Computed properties of Mg3Pt6Co2Ni (C2/m)

Mg3Pt6Co2Ni was derived from MgPt2Ni (Cmmm) by replacing 66.7% of the Ni by Co in an ordered pattern.

The geometry is from r2SCAN (our DFT code, 500 eV cutoff) under symmetry constraints. Single-point runs followed with PBEsol+SOC (VASP). Values from PBEsol (our DFT code) follow a separate relaxation.

Computing times, on virtual CPUs of a shared AMD EPYC server
Method | k-points | One run
r2SCAN (our DFT code) | 6×6×5 | 2.2 min on 2 CPUs
PBEsol (our DFT code) | 6×6×5 | 1.9 min on 1 CPU
PBEsol+SOC (VASP) | 6×6×5 | not given
HSE06 (our DFT code) | 6×6×5 | 2.2 min on 16 CPUs
PBEsol+DMFT (w2dynamics) | 6×6×6 | not given
One run is the wall time to compute the 12-atom cell from scratch, at fixed geometry with those k-points, plus any analysis of its bands, orbitals and charges, which differs between methods. DMFT's k-points and times are for primitive cells, which can have fewer atoms, and one run covers its bands and all the iterations of its loop.

r2SCAN tends to overstate a metal's moments. Bulk Mg3Pt6Co2Ni was computed with parallel spins. At its relaxed geometry under PBEsol, the lower of two antiparallel starts ends within 15 meV per magnetic atom, so the true order is left open.

Property | Method and value
Formation energy (eV/atom) | r2SCAN gives −0.487, PBEsol gives −0.403
Spin moment per atom (μB) | r2SCAN gives 0.49, PBEsol gives 0.41, PBEsol+SOC gives 0.41
Volume per atom (Å³) | r2SCAN gives 14.30, PBEsol gives 13.94
Bulk modulus (GPa) | PBEsol gives 185

It has no band gap in r2SCAN, and the states at the Fermi level are mainly Co d and Pt d. The force field EAM has no result, as it relaxes the crystal to another structure. Dynamical mean-field theory (PBEsol+DMFT in w2dynamics; U = 7.3 eV and J = 0.88 eV on Co d; U = 8.5 eV and J = 0.93 eV on Ni d) describes the paramagnet at 600 K. Such results depend on U and J. The paramagnet is a metal whose quasiparticles are damped, so its mass enhancement is rough. It has a mass enhancement of 3.4 and unscreened d moments of up to 1.6 μB.

At 0 K, r2SCAN finds no imaginary vibration at the zone centre. Its r2SCAN energy of mixing from MgPt2Ni and MgPt2Co in the Cmmm structure is +6 meV/atom.

data_Mg3Pt6Co2Ni
_symmetry_space_group_name_H-M 'C2/m'
_symmetry_Int_Tables_number 12
_cell_length_a 8.072
_cell_length_b 7.224
_cell_length_c 6.217
_cell_angle_alpha 90
_cell_angle_beta 108.85
_cell_angle_gamma 90
loop_
_atom_site_label
_atom_site_fract_x
_atom_site_fract_y
_atom_site_fract_z
Mg1 0 0 0
Mg2 0.3336 0 0.331
Co1 0.159 0 0.6576
Ni1 0 0.5 0
Pt1 0.25 0.25 0
Pt2 0.0844 0.2527 0.3328